Relaxed structures from a DFT study of interstitial Si in CdS (P63mc)

They can include metastable forms and reference structures, such as a clean host or a free molecule. Learned potentials proposed many of the starting structures, and made any amorphous part.

A periodic cell (Cd48S48Si, charge +4), relaxed in r2SCAN+rVV10:
97
Lattice="0 0 13.4722 12.4308 7.1769 0 0 14.3539 0" pbc="T T T"
Cd 6.281 13.116 0.007
Cd 12.428 16.805 0.004
Cd 10.371 20.253 0.019
Cd 2.591 6.594 0.147
Cd 4.829 16.823 0.091
Cd 2.202 3.693 1
S 12.386 9.527 2.135
S 4.038 2.447 2.499
S 2.09 5.862 2.524
S 6.209 5.964 2.521
S 4.137 9.497 2.454
S 8.272 9.582 2.503
S 2.041 13.052 2.476
S 6.159 13.143 2.523
S 10.263 13.157 2.478
S 8.22 16.745 2.468
S 12.399 16.689 2.52
S 10.37 20.301 2.522
Cd 4.122 11.871 3.345
Cd 10.278 15.556 3.339
Cd 10.223 8.293 3.38
Cd 6.223 8.363 3.36
Cd 2.06 8.456 3.426
Cd 8.221 11.956 3.398
Cd 12.271 12.039 3.368
Cd 2.07 15.354 3.361
Cd 6.251 15.489 3.426
Cd 8.285 19.119 3.359
Cd 12.412 19.068 3.396
Cd 4.267 4.829 3.599
S 2.039 1.189 5.843
S 12.424 11.917 5.845
S 8.267 4.773 5.883
S 2.078 8.318 5.915
S 6.21 8.341 5.884
S 10.359 8.362 5.87
S 4.098 11.945 5.864
S 8.29 11.93 5.911
S 10.338 15.49 5.861
S 6.165 15.558 5.92
S 12.421 19.132 5.908
S 4.127 4.753 6.059
Cd 12.4 16.716 6.642
Cd 8.267 9.536 6.729
Cd 12.412 9.543 6.719
Cd 4.158 9.565 6.71
Cd 6.189 13.12 6.651
Cd 10.363 13.119 6.748
Cd 2.056 13.156 6.739
Cd 8.299 16.732 6.679
Cd 10.335 20.313 6.716
Cd 2.016 5.95 6.789
Cd 6.24 5.981 6.783
Cd 4.086 16.686 6.819
S 0.004 2.38 9.247
S 4.171 9.578 9.236
S 6.209 13.131 9.186
S 8.333 16.742 9.218
S 12.414 16.724 9.182
S 2.01 5.951 9.346
S 6.201 5.955 9.322
S 10.341 5.973 9.261
S 8.29 9.522 9.274
S 10.39 13.111 9.29
S 2.063 13.183 9.285
S 4.103 16.688 9.367
Cd 2.07 8.404 9.94
Cd 6.274 15.52 9.931
Cd 4.114 4.761 10.011
Cd 10.375 8.353 9.994
Cd 8.261 11.941 9.985
Cd 4.15 11.965 10.042
Cd 12.426 19.098 9.984
Cd 2.006 1.181 10.138
Cd 6.205 8.36 10.091
Cd 12.402 11.892 10.145
Cd 10.376 15.523 10.053
Cd 8.285 19.109 10.08
S 2.129 8.646 12.497
S 8.294 11.913 12.54
S 6.467 15.452 12.492
S 12.4 19.149 12.537
S 6.22 8.357 12.634
S 4.13 12.149 12.58
S 10.505 15.428 12.588
S 8.299 19.12 12.623
S 4.075 4.746 12.669
S 10.523 8.442 12.695
S 1.699 1.391 12.812
S 12.424 11.505 12.815
Si 12.249 9.442 13.419
Cd 4.244 9.78 13.402
Cd 1.982 13.146 13.437
Cd 10.32 13.061 13.441
Cd 8.494 16.705 13.415
Cd 6.256 5.973 13.465
Cd 8.251 9.595 13.463

A periodic cell (Cd48S48Si), relaxed in r2SCAN+rVV10:
97
Lattice="0 0 13.4722 12.4308 7.1769 0 0 14.3539 0" pbc="T T T"
Cd 10.352 6.04 0.038
Cd 4.173 9.574 0.009
Cd 2.135 13.163 0.015
Cd 10.375 13.214 0.022
Cd 12.422 16.78 0.041
Cd 4.188 2.428 0.089
Cd 6.225 5.972 0.082
Cd 8.357 16.745 0.068
S 0.037 2.273 2.432
S 2.148 6.008 2.397
S 8.302 9.499 2.436
S 4.19 9.557 2.54
S 2.115 13.117 2.545
S 6.166 13.211 2.457
S 4.176 2.448 2.612
S 6.209 5.907 2.608
S 10.344 5.99 2.566
S 10.366 13.097 2.582
S 8.404 16.672 2.626
S 12.395 16.72 2.594
Cd 0.136 4.7 3.073
Cd 8.173 11.895 3.152
Cd 2.092 8.361 3.311
Cd 0.008 11.973 3.33
Cd 6.25 8.325 3.36
Cd 10.379 8.392 3.383
Cd 4.186 11.934 3.401
Cd 2.126 15.518 3.355
Cd 6.251 15.575 3.387
Cd 8.309 19.094 3.398
Cd 4.094 4.83 3.556
Cd 10.431 15.447 3.551
S 0.197 4.526 5.603
S 7.989 11.823 5.703
S 2.044 8.444 5.839
S 6.201 8.252 5.884
S 10.33 8.41 5.918
S 4.152 11.908 5.928
S 2.15 15.464 5.88
S 6.206 15.607 5.918
S 8.25 19.061 5.936
S 12.35 19.219 5.864
S 3.838 4.937 6.044
Cd 10.327 12.423 5.991
S 10.381 15.281 6.235
Cd 0.079 2.253 6.737
Cd 4.113 2.528 6.664
Cd 6.083 5.835 6.691
Cd 10.257 6.01 6.745
Cd 4.164 9.486 6.719
Cd 2.062 13.084 6.725
Cd 8.196 9.502 6.763
Cd 0.065 9.714 6.767
Cd 6.138 13.242 6.764
Cd 8.302 16.691 6.842
Cd 1.289 6.344 7.063
Si 11.359 14.235 8.204
S 10.403 12.282 8.645
S 6.279 5.967 9.234
S 4.249 16.778 9.217
S 0.123 2.255 9.267
S 10.378 6.009 9.273
S 4.176 9.536 9.252
S 8.235 9.528 9.283
S 0.208 9.925 9.286
S 2.203 13.223 9.252
S 6.259 13.214 9.286
S 8.328 16.82 9.356
S 2.139 5.991 9.469
Cd 10.366 8.41 10.024
Cd 8.29 11.959 10.046
Cd 0.111 4.632 10.104
Cd 4.25 4.774 10.101
Cd 6.187 8.307 10.123
Cd 2.048 8.447 10.132
Cd 4.199 11.919 10.058
Cd 2.258 15.57 10.126
Cd 10.521 15.719 10.061
Cd 8.323 4.844 10.179
Cd 0.096 12.242 10.204
Cd 6.274 15.608 10.154
S 4.2 4.775 12.639
S 10.371 8.384 12.567
S 4.168 11.948 12.597
S 8.331 12.007 12.586
S 12.407 11.958 12.626
S 10.395 15.575 12.595
S 6.221 8.343 12.654
S 2.067 8.433 12.673
S 0.013 12.018 12.718
S 2.162 15.555 12.651
S 6.258 15.602 12.687
S 8.307 19.143 12.714
Cd 2.11 5.993 13.322
Cd 0.033 2.349 13.376
Cd 8.302 9.587 13.365
Cd 6.218 13.181 13.387

A periodic cell (Cd48S48Si, charge +1, atomic moments summing to 0.5 μB), relaxed in r2SCAN+rVV10:
97
Lattice="0 0 13.4722 12.4308 7.1769 0 0 14.3539 0" pbc="T T T"
Cd 6.183 5.913 0.017
Cd 12.402 9.549 0.058
Cd 2.069 13.105 0.063
Cd 6.24 13.107 0.057
Cd 4.156 16.555 0.196
S 2.126 5.973 2.511
S 10.401 6.02 2.474
S 0.01 9.603 2.512
S 4.135 9.615 2.456
S 8.355 9.611 2.468
S 10.39 13.199 2.506
S 8.284 16.724 2.502
S 0.022 2.388 2.581
S 6.208 5.997 2.551
S 2.102 13.183 2.588
S 6.236 13.169 2.583
S 4.17 2.41 2.691
Cd 6.243 8.464 3.195
Cd 8.348 19.136 3.222
Cd 0.012 4.803 3.312
Cd 2.087 8.395 3.279
Cd 8.338 11.985 3.35
Cd 10.363 8.377 3.391
Cd 0.01 11.991 3.363
Cd 4.165 11.962 3.397
Cd 10.378 15.586 3.352
Cd 2.077 1.202 3.459
Cd 4.158 4.809 3.478
Cd 6.261 15.545 3.455
S 6.223 8.558 5.724
S 2.078 8.462 5.819
S 12.396 11.94 5.848
S 8.394 19.087 5.761
S 10.344 8.376 5.922
S 0.011 12.039 5.895
S 4.141 11.996 5.924
S 8.313 12.02 5.883
S 10.383 15.578 5.884
S 2.13 1.273 6
S 6.183 15.6 5.992
S 4.181 4.908 6.071
Cd 6.431 6.143 6.316
Cd 1.932 6.091 6.595
Cd 0.006 9.638 6.679
Cd 4.148 9.596 6.728
Cd 8.288 9.626 6.722
Cd 12.418 9.565 6.736
Cd 2.081 13.206 6.741
Cd 6.227 13.167 6.715
Cd 10.377 13.194 6.731
Cd 8.308 16.748 6.726
Cd 10.352 5.986 6.781
Cd 4.167 2.496 6.861
S 6.764 6.538 8.825
Cd 4.414 5.808 9.104
S 1.983 6.139 9.15
S 0.005 9.675 9.214
S 8.422 9.776 9.242
S 0.026 2.394 9.274
S 10.323 5.959 9.303
S 4.159 9.578 9.264
S 6.248 13.114 9.255
S 2.099 13.181 9.279
S 10.49 13.257 9.26
S 8.276 16.763 9.257
S 4.109 16.71 9.518
Cd 10.353 8.366 10.042
Cd 0.048 4.755 10.122
Cd 8.125 4.8 10.101
Cd 2.018 8.493 10.103
Cd 6.355 8.676 10.139
Cd 0.003 12.038 10.102
Cd 4.153 11.979 10.11
Cd 8.415 12.132 10.112
Cd 6.304 15.441 10.14
Cd 10.4 15.651 10.074
Cd 1.968 15.488 10.249
Si 5.127 3.945 10.742
S 4.108 4.562 12.631
S 8.282 4.796 12.64
S 2.083 8.343 12.625
S 6.215 8.315 12.627
S 10.381 8.371 12.584
S 0.024 11.944 12.633
S 12.418 11.93 12.642
S 4.154 11.976 12.637
S 8.296 11.955 12.634
S 10.364 15.558 12.606
S 6.225 15.49 12.68
S 2.053 15.514 12.754
Cd 2.025 5.965 13.443
Cd 8.31 9.544 13.41
Cd 4.155 9.58 13.404
Cd 8.288 16.743 13.437
Cd 10.384 20.345 13.412
Cd 0.001 9.556 13.455
Cd 10.348 13.177 13.452

A periodic cell (Cd48S48Si, charge +3, atomic moments summing to 0.5 μB), relaxed in r2SCAN+rVV10:
97
Lattice="0 0 13.4722 12.4308 7.1769 0 0 14.3539 0" pbc="T T T"
Si 0.014 0.015 1.831
S 0.013 2.082 2.494
S 2.11 5.921 2.465
S 6.261 6.05 2.482
S 10.656 6.155 2.484
S 0.008 9.461 2.476
S 4.081 9.579 2.483
S 8.201 9.643 2.462
S 10.34 13.1 2.488
S 6.196 13.224 2.484
S 1.803 13.333 2.485
S 8.372 16.744 2.483
S 4.262 16.811 2.47
Cd 4.204 4.836 3.363
Cd 2.082 8.296 3.365
Cd 6.168 8.422 3.36
Cd 8.241 12.013 3.383
Cd 10.37 15.477 3.39
Cd 6.298 15.588 3.38
Cd 0.013 5.075 3.47
Cd 4.404 11.831 3.455
Cd 8.038 18.987 3.457
Cd 2.379 1.373 3.586
Cd 10.08 8.547 3.579
Cd 0.017 11.641 3.582
S 0.007 4.762 5.916
S 4.156 4.776 5.872
S 2.056 8.354 5.874
S 6.209 8.388 5.87
S 4.12 11.989 5.901
S 8.276 11.962 5.889
S 10.359 15.526 5.896
S 6.223 15.558 5.887
S 8.318 19.137 5.904
S 2.084 1.208 6.01
S 10.34 8.384 6.008
S -0.001 11.936 6.011
Cd 2.108 5.976 6.737
Cd 6.214 5.996 6.685
Cd 4.12 9.561 6.682
Cd 6.227 13.173 6.743
Cd 10.354 5.98 6.799
Cd 8.227 9.602 6.782
Cd 12.428 9.581 6.8
Cd 10.345 13.143 6.755
Cd 2.067 13.156 6.804
Cd 8.298 16.719 6.75
Cd 12.424 16.674 6.782
Cd 4.2 16.773 6.784
S 2.079 5.972 9.248
S 6.222 5.984 9.209
S 4.138 9.57 9.207
S 0 9.544 9.288
S 8.269 9.577 9.286
S 12.429 9.572 9.312
S 10.358 13.148 9.265
S 2.073 13.155 9.314
S 6.214 13.158 9.254
S 8.293 16.741 9.261
S 4.165 16.752 9.288
S 10.358 20.329 9.309
Cd 6.186 8.362 10.034
Cd 2.095 1.21 10.073
Cd 0.009 4.809 10.073
Cd 4.166 4.802 10.051
Cd 8.254 4.777 10.055
Cd 2.095 8.366 10.051
Cd 10.334 8.383 10.072
Cd 4.165 11.933 10.054
Cd 8.28 11.97 10.081
Cd 6.231 15.539 10.08
Cd 10.352 15.536 10.081
Cd 12.429 19.107 10.075
S 2.096 1.217 12.634
S -0.001 4.836 12.627
S 4.155 4.794 12.59
S 8.238 4.759 12.613
S 2.083 8.371 12.59
S 6.201 8.371 12.578
S 10.329 8.378 12.632
S 0.004 11.93 12.636
S 4.188 11.934 12.612
S 8.285 11.966 12.614
S 6.22 15.546 12.613
S 10.356 15.547 12.615
Cd 12.419 9.625 13.232
Cd 2.126 13.134 13.226
Cd 10.309 20.292 13.236
Cd 4.18 2.423 13.392
Cd 2.103 5.994 13.385
Cd 6.196 6.003 13.407
Cd 0.01 9.519 13.398
Cd 4.146 9.543 13.411
Cd 8.239 9.58 13.383
Cd 6.234 13.168 13.407
Cd 10.334 13.171 13.408
Cd 8.287 16.722 13.406

A periodic cell (Cd24S24Si, charge +2), relaxed in r2SCAN+rVV10:
49
Lattice="8.2872 0 -6.7361 -4.1436 7.1769 -6.7361 4.1436 7.1769 6.7361" pbc="T T T"
Si 4.156 7.191 -9.633
S 6.211 8.345 -7.661
S 2.063 8.382 -7.653
S 4.116 4.779 -7.642
Cd 6.222 5.94 -6.779
Cd 2.028 5.977 -6.78
Cd 4.147 9.581 -6.784
Cd 8.265 2.343 -6.735
Cd -2.097 5.997 -6.725
Cd 6.244 13.156 -6.728
S 3.881 2.554 -4.327
S 6.235 5.85 -4.255
S 1.961 6.06 -4.257
S 8.305 9.275 -4.329
S 4.282 9.645 -4.262
S 0.289 9.741 -4.329
S 8.305 2.153 -4.123
S -2.253 6.1 -4.121
S 6.435 13.292 -4.123
Cd 5.808 1.448 -3.405
Cd 4.047 4.916 -3.41
Cd 6.188 8.225 -3.404
Cd 2.253 8.419 -3.4
Cd -1.619 8.603 -3.406
Cd 8.302 11.493 -3.392
Cd 8.309 4.719 -3.331
Cd -0.037 4.81 -3.331
Cd 4.208 12.003 -3.337
S 4.149 4.832 -0.895
S 2.088 8.333 -0.891
S 6.155 8.358 -0.891
S 2.073 1.203 -0.81
S 0.001 4.737 -0.811
S 8.309 4.798 -0.812
S 10.331 8.36 -0.817
S 0.005 11.948 -0.818
S 4.101 11.961 -0.819
Cd 4.143 2.456 -0.109
Cd 0.027 9.528 -0.114
Cd 8.219 9.538 -0.11
Cd 2.072 5.965 -0.013
Cd 6.214 5.989 -0.016
Cd 4.115 9.555 -0.008
S 2.097 5.852 2.522
S 6.339 6.069 2.518
S 4.035 9.622 2.527
Cd 4.276 4.906 3.387
Cd 2.116 8.223 3.387
Cd 6.082 8.425 3.393

A periodic cell (Cd24S24Si), relaxed in r2SCAN+rVV10:
49
Lattice="8.2872 0 -6.7361 -4.1436 7.1769 -6.7361 4.1436 7.1769 6.7361" pbc="T T T"
Cd 4.186 4.853 -10.063
Cd 2.151 8.413 -10.1
S 7.418 11.473 -7.938
S 2.134 8.39 -7.581
S 4.165 4.754 -7.545
S 6.143 8.248 -7.495
Cd 4.173 2.392 -6.708
Cd 6.216 5.888 -6.686
Cd 2.172 6.036 -6.663
Cd 8.221 9.395 -6.663
Cd 4.173 9.604 -6.724
Si -1.071 6.553 -6.291
S 4.217 2.429 -4.18
S 6.263 6.022 -4.162
S 0.068 9.58 -4.245
S 4.196 9.607 -4.191
S 8.318 9.639 -4.167
S 6.273 13.208 -4.224
S 8.378 2.437 -4.141
S 2.16 6.006 -4.134
S -1.99 6.038 -4.028
Cd 2.111 1.289 -3.368
Cd 2.126 8.417 -3.374
Cd 4.216 11.994 -3.366
Cd 0.093 4.819 -3.3
Cd 4.225 4.812 -3.313
Cd 8.325 4.83 -3.317
Cd 6.255 8.409 -3.336
Cd -1.971 8.453 -3.266
S 2.133 1.388 -0.862
S 4.359 11.928 -0.861
S 0.015 4.78 -0.783
S 8.097 4.804 -0.795
S 4.132 4.868 -0.788
S 2.075 8.448 -0.835
S 6.252 8.383 -0.802
S 10.41 8.391 -0.806
Cd 1.1 12.605 -0.423
Cd 4.248 2.457 -0.034
Cd 2.043 6.045 -0.031
Cd 10.143 6.034 0.014
Cd 4.178 9.585 0.003
Cd 0.045 2.407 0.073
Cd 6.137 6.053 0.123
S 2.026 6.099 2.496
S 4.176 9.63 2.533
S 6.234 6.027 2.661
Cd 4.087 4.816 3.152
Cd 2.116 8.458 3.394

A periodic cell (Cd24S24Si), relaxed in r2SCAN+rVV10:
49
Lattice="8.2872 0 -6.7361 -4.1436 7.1769 -6.7361 4.1436 7.1769 6.7361" pbc="T T T"
Cd 4.166 4.965 -10.057
Cd 1.684 8.196 -10.022
S 2.122 8.397 -7.573
S 4.141 4.84 -7.525
S 6.298 8.382 -7.483
Cd 4.152 2.429 -6.769
Cd 4.208 9.627 -6.757
Cd 2.046 6.002 -6.718
Cd 6.197 6.011 -6.653
Cd 0.076 9.614 -6.673
Cd -2.123 6.081 -6.643
Cd 6.189 13.217 -6.621
S 7.792 1.173 -4.915
S 4.08 2.504 -4.231
S 2.064 5.973 -4.181
S 4.212 9.549 -4.222
S 0.419 9.697 -4.179
S 8.332 9.742 -4.179
S -1.983 6.037 -4.121
S 6.145 6.157 -4.137
S 6.044 12.968 -4.09
Si 8.894 2.581 -3.876
Cd 2.09 1.239 -3.345
Cd 0.016 4.775 -3.332
Cd 4.155 4.856 -3.317
Cd 8.073 4.851 -3.278
Cd 2.285 8.294 -3.253
Cd -1.535 8.398 -3.285
Cd 6.315 8.538 -3.314
Cd 3.958 11.847 -3.269
S 10.22 8.322 -1.017
S 2.146 1.271 -0.816
S -0.018 4.831 -0.783
S 4.148 4.815 -0.795
S 6.192 8.424 -0.789
S -0.027 12.05 -0.769
S 8.258 4.869 -0.725
S 2.084 8.384 -0.743
S 4.078 12.008 -0.747
Cd -0.097 2.385 -0.414
Cd 0.028 9.659 0.041
Cd 2.083 5.978 0.059
Cd 6.187 6.042 0.071
Cd 4.144 9.619 0.065
S 2.004 5.94 2.568
S 6.178 6.044 2.597
S 4.146 9.572 2.595
Cd 2.02 8.352 3.209
Cd 4.104 4.857 3.434

A periodic cell (Cd48S48Si, charge +1, atomic moments summing to 0.5 μB), relaxed in r2SCAN+rVV10:
97
Lattice="0 0 13.4722 12.4308 7.1769 0 0 14.3539 0" pbc="T T T"
Cd 4.187 9.458 0.033
Cd 4.133 16.659 0.055
Cd 8.31 16.651 0.054
Cd 10.399 20.277 0.064
Cd 6.225 5.728 0.202
S 0 2.383 2.504
S 2.107 5.92 2.503
S 8.257 9.525 2.499
S 10.379 13.142 2.516
S 2.039 13.15 2.47
S 6.251 13.163 2.464
S 12.416 16.738 2.494
S 4.176 9.54 2.559
S 4.151 16.716 2.582
S 8.29 16.733 2.581
S 10.362 20.294 2.585
S 6.219 5.946 2.695
Cd 2.041 8.324 3.247
Cd 4.148 12.005 3.21
Cd 0.018 4.77 3.343
Cd 10.367 8.361 3.305
Cd 8.297 11.942 3.286
Cd 2.055 15.523 3.349
Cd 0.022 11.927 3.387
Cd 6.228 15.517 3.391
Cd 10.371 15.53 3.366
Cd 4.129 4.735 3.456
Cd 6.229 8.35 3.466
Cd 8.314 19.1 3.469
S 4.147 12.094 5.739
S 1.988 8.288 5.782
S 10.398 8.316 5.846
S 8.289 12.005 5.824
S 2.058 1.21 5.884
S 0.027 11.933 5.918
S 12.42 11.947 5.876
S 6.23 15.546 5.92
S 10.363 15.585 5.897
S 4.179 4.792 5.996
S 8.245 4.809 6.006
S 6.201 8.437 6.048
Cd 3.976 9.674 6.338
Cd 8.423 9.63 6.605
Cd 2.053 5.946 6.736
Cd 12.418 9.564 6.727
Cd 6.219 13.147 6.728
Cd 2.086 13.176 6.724
Cd 10.365 13.181 6.67
Cd 4.144 16.715 6.714
Cd 10.385 20.296 6.736
Cd 6.202 6.033 6.846
Cd 0.021 9.546 6.772
Cd 8.29 16.742 6.753
S 3.653 10.063 8.848
Cd 5.996 9.362 9.203
S 8.414 9.702 9.16
S 10.393 13.234 9.207
S 1.963 13.312 9.246
S 2.098 5.96 9.265
S 0.065 9.519 9.3
S 12.335 9.622 9.257
S 6.225 13.137 9.267
S 4.136 16.665 9.252
S 8.287 16.734 9.29
S 10.354 20.304 9.273
S 6.263 5.932 9.513
Cd 1.975 1.313 10.113
Cd 4.074 4.639 10.127
Cd 10.349 8.304 10.128
Cd 2.241 8.351 10.112
Cd 0.022 11.92 10.055
Cd 12.41 12.013 10.082
Cd 8.373 12.07 10.098
Cd 4.032 12.22 10.14
Cd 6.231 15.537 10.117
Cd 10.392 15.595 10.102
Cd 8.395 19.058 10.235
Si 5.221 7.479 10.794
S 0.02 4.75 12.612
S 10.391 8.302 12.647
S 2.086 8.352 12.648
S 4.174 11.856 12.632
S 8.299 11.901 12.619
S 2.083 15.492 12.636
S 6.22 15.525 12.644
S 10.359 15.49 12.632
S 12.423 19.095 12.594
S 4.153 4.686 12.675
S 6.268 8.106 12.668
S 8.326 19.058 12.742
Cd 0.032 2.365 13.449
Cd 2.093 5.944 13.438
Cd 8.351 9.522 13.431
Cd 2.074 13.079 13.409
Cd 6.229 13.129 13.414
Cd 12.413 16.717 13.437
Cd 10.383 13.102 13.461

A periodic cell (Cd24S24Si, charge +1, atomic moments summing to 0.5 μB), relaxed in r2SCAN+rVV10:
49
Lattice="8.2872 0 -6.7361 -4.1436 7.1769 -6.7361 4.1436 7.1769 6.7361" pbc="T T T"
Cd 4.202 4.81 -10.077
S 1.442 7.79 -8.061
Cd 3.791 8.526 -7.739
S 4.144 4.839 -7.557
S 6.26 8.26 -7.584
Cd 6.36 13.133 -6.838
Cd 6.302 5.872 -6.711
Cd -2.039 5.999 -6.704
Cd 0.213 9.591 -6.746
Cd 8.296 2.338 -6.58
Cd 1.978 5.752 -6.612
Si 3.169 10.434 -6.089
S 4.017 2.521 -4.3
S 6.309 13.08 -4.321
S -1.997 5.947 -4.175
S 6.286 5.963 -4.167
S 0.104 9.603 -4.209
S 8.39 9.603 -4.211
S 4.238 9.825 -4.226
S 2.123 6.099 -4.145
S 8.304 2.31 -3.988
Cd 6.032 1.16 -3.838
Cd 6.317 8.394 -3.533
Cd -1.879 8.321 -3.404
Cd 8.319 4.732 -3.294
Cd 0.087 4.809 -3.316
Cd 4.17 4.854 -3.327
Cd 2.2 8.505 -3.32
Cd 2.096 1.279 -3.174
Cd 4.246 12.23 -3.169
S 6.142 8.422 -0.985
S 0.096 11.945 -0.916
S 0.057 4.68 -0.779
S 4.178 4.818 -0.803
S 2.013 8.289 -0.812
S 2.107 1.24 -0.669
S 10.337 8.396 -0.74
S 4.059 11.776 -0.73
S 8.32 4.778 -0.64
Cd 8.179 9.596 -0.104
Cd 6.192 6.137 0.018
Cd 0 9.608 -0.002
Cd 2.068 5.922 0.086
Cd 4.072 9.403 0.104
S 2.09 5.97 2.642
S 6.319 6.122 2.559
S 4.186 9.581 2.609
Cd 4.276 4.835 3.275
Cd 2.136 8.385 3.453

A periodic cell (Cd48S48Si, charge +1, atomic moments summing to 0.5 μB), relaxed in r2SCAN+rVV10:
97
Lattice="0 0 13.4722 12.4308 7.1769 0 0 14.3539 0" pbc="T T T"
Cd 4.132 2.39 0.011
Cd 10.379 13.153 -0.001
Cd 4.141 9.54 0.095
Cd 2.063 13.152 0.066
Cd 6.229 13.161 0.063
S 2.069 5.793 2.336
S 6.216 5.894 2.434
S 12.331 16.798 2.374
S 12.411 9.504 2.492
S 8.328 9.587 2.457
S 10.385 13.148 2.531
S 4.151 16.708 2.539
S 8.281 16.662 2.503
S 10.349 20.305 2.495
S 2.111 13.107 2.606
S 6.167 13.085 2.606
S 4.116 9.444 2.687
Cd 1.867 8.211 2.92
Cd 6.364 8.264 3.219
Cd 0.008 4.72 3.337
Cd 4.146 4.755 3.336
Cd 10.345 8.335 3.339
Cd 8.304 11.963 3.344
Cd 2.063 15.537 3.329
Cd 8.291 19.061 3.274
Cd 12.42 19.137 3.343
Cd 6.21 15.501 3.361
Cd 10.376 15.536 3.385
Cd 4.132 11.861 3.466
S 1.521 7.81 5.427
Cd 3.874 8.528 5.72
S 6.31 8.222 5.771
S 8.297 19.03 5.813
S 2.047 1.234 5.865
S 4.139 4.781 5.874
S 10.235 8.267 5.869
S 12.301 11.746 5.859
S 0.03 11.945 5.873
S 8.262 11.958 5.88
S 6.19 15.524 5.897
S 10.405 15.574 5.911
S 4.189 11.985 6.13
Cd 10.368 13.168 6.643
Cd 1.936 5.676 6.747
Cd 6.288 5.859 6.706
Cd 12.308 9.388 6.726
Cd 0.17 9.55 6.713
Cd 8.257 9.603 6.738
Cd 4.138 16.734 6.719
Cd 8.29 16.671 6.706
Cd 10.328 20.226 6.68
Cd 2.002 13.264 6.75
Cd 6.321 13.213 6.873
Si 3.181 10.395 7.362
S 0.014 2.394 9.244
S 2.1 6.042 9.236
S 6.232 6.011 9.229
S 10.357 13.157 9.187
S 4.146 16.734 9.246
S 8.288 16.774 9.238
S 10.38 20.33 9.211
S 0.022 9.556 9.25
S 8.319 9.605 9.257
S 4.195 9.793 9.254
S 2.084 13.212 9.292
S 6.255 13.204 9.375
Cd 0.003 4.81 10.01
Cd 4.162 4.777 10.015
Cd 0.017 11.962 10.048
Cd 10.348 15.536 10.02
Cd 2.069 1.237 10.143
Cd 8.315 4.807 10.075
Cd 2.118 8.441 10.108
Cd 6.277 8.39 10.052
Cd 10.388 8.358 10.06
Cd 8.338 11.986 10.148
Cd 6.238 15.619 10.145
Cd 4.152 12.158 10.284
S 4.167 4.738 12.541
S 12.377 11.908 12.543
S 10.341 8.33 12.587
S 2.095 8.355 12.639
S 6.172 8.38 12.592
S 0.029 11.985 12.585
S 10.336 15.51 12.557
S 8.297 19.11 12.603
S 8.283 11.968 12.669
S 2.068 15.529 12.668
S 6.2 15.531 12.672
S 4.141 11.936 12.774
Cd 2.052 5.879 13.276
Cd 12.388 16.751 13.309
Cd 6.211 5.957 13.369
Cd 8.287 9.548 13.391
Cd 12.396 9.536 13.434
Cd 8.299 16.718 13.443
Cd 10.367 20.299 13.436

A periodic cell (Cd24S24Si, charge +1, atomic moments summing to 0.5 μB), relaxed in r2SCAN+rVV10:
49
Lattice="8.2872 0 -6.7361 -4.1436 7.1769 -6.7361 4.1436 7.1769 6.7361" pbc="T T T"
Cd 2.088 8.292 -10.181
Cd 6.153 8.448 -10.131
S 2.022 8.337 -7.652
S 6.124 8.418 -7.608
S 4.206 4.671 -7.521
Cd 2.174 5.979 -6.863
Cd 8.111 1.948 -6.75
Cd 6.172 6.064 -6.74
Cd 8.253 9.441 -6.725
Cd -0.003 9.492 -6.7
Cd 4.03 9.489 -6.686
Cd 6.14 12.75 -6.583
S -2.191 6.102 -4.36
S 8.231 2.414 -4.307
S 2.399 6.129 -4.322
S 4.16 2.332 -4.237
S 6.285 6.011 -4.226
S 0.045 9.474 -4.178
S 8.291 9.456 -4.186
S 4.178 9.633 -4.171
S 6.327 13.03 -4.091
Cd 0.124 5.356 -3.994
Cd 2.078 1.226 -3.373
Cd 4.291 4.688 -3.396
Cd 8.308 4.773 -3.381
Cd 0.057 11.873 -3.381
Cd 10.271 8.152 -3.34
Cd 2.163 8.437 -3.262
Cd 6.175 8.368 -3.285
Cd 8.457 11.812 -3.313
Cd 4.179 11.994 -3.276
Si -1.048 3.548 -1.941
S 0.042 5.325 -1.293
S 2.063 1.178 -0.854
S 4.217 4.68 -0.869
S 8.18 4.653 -0.866
S -0.029 11.813 -0.859
S 10.145 7.89 -0.808
S 2.123 8.361 -0.734
S 6.112 8.351 -0.741
S 4.162 11.958 -0.718
Cd 1.984 13.117 -0.16
Cd 2.234 5.927 -0.06
Cd 6.224 5.946 0.043
Cd 8.297 9.425 -0.03
Cd 4.115 9.603 0.166
S 2.132 5.848 2.449
S 6.237 5.991 2.585
S 4.095 9.775 2.818

A periodic cell (Cd24S24Si, charge +4), relaxed in r2SCAN+rVV10:
49
Lattice="8.2872 0 -6.7361 -4.1436 7.1769 -6.7361 4.1436 7.1769 6.7361" pbc="T T T"
Si 5.959 8.528 -10.176
Cd 4.052 4.869 -10.137
Cd 1.924 8.366 -9.952
S 6.119 8.428 -7.984
S 3.973 4.762 -7.612
S 1.976 8.405 -7.437
Cd 8.216 2.371 -6.77
Cd 5.992 5.932 -6.821
Cd 1.937 5.969 -6.784
Cd 4.034 9.702 -6.848
Cd -2.169 6.13 -6.704
S 4.475 9.693 -4.359
S 6.147 6.03 -4.326
S 8.422 9.696 -4.315
S 4.088 2.388 -4.2
S 1.981 5.987 -4.176
S 6.147 13.239 -4.185
S 8.336 2.326 -4.123
S -2.139 6.456 -4.044
S -0.464 9.426 -4.038
Cd 4.169 4.753 -3.358
Cd 8.194 4.889 -3.416
Cd 2.821 8.258 -3.373
Cd 6.478 8.397 -3.408
Cd 0.395 4.17 -3.258
Cd 10.307 8.341 -3.312
Cd 4.13 11.995 -3.303
Cd 0.106 7.106 -2.514
S 1.919 8.332 -0.991
S 1.992 1.277 -0.91
S -0.052 4.904 -0.881
S 8.22 4.872 -0.914
S 6.129 8.336 -0.922
S 4.098 4.748 -0.839
S 10.268 8.478 -0.813
S 3.96 11.992 -0.77
S -0.098 12.115 -0.76
Cd 4.115 9.593 -0.124
Cd -0.045 9.739 -0.076
Cd 4.019 2.394 0.046
Cd 6.146 5.976 0.003
Cd 10.218 6.095 0.035
Cd 8.139 9.562 0.016
Cd 2.153 5.975 0.07
S 4.15 9.249 2.382
S 6.138 5.785 2.517
S 2.01 5.98 2.54
Cd 6.267 8.147 3.295
Cd 4.033 4.809 3.463
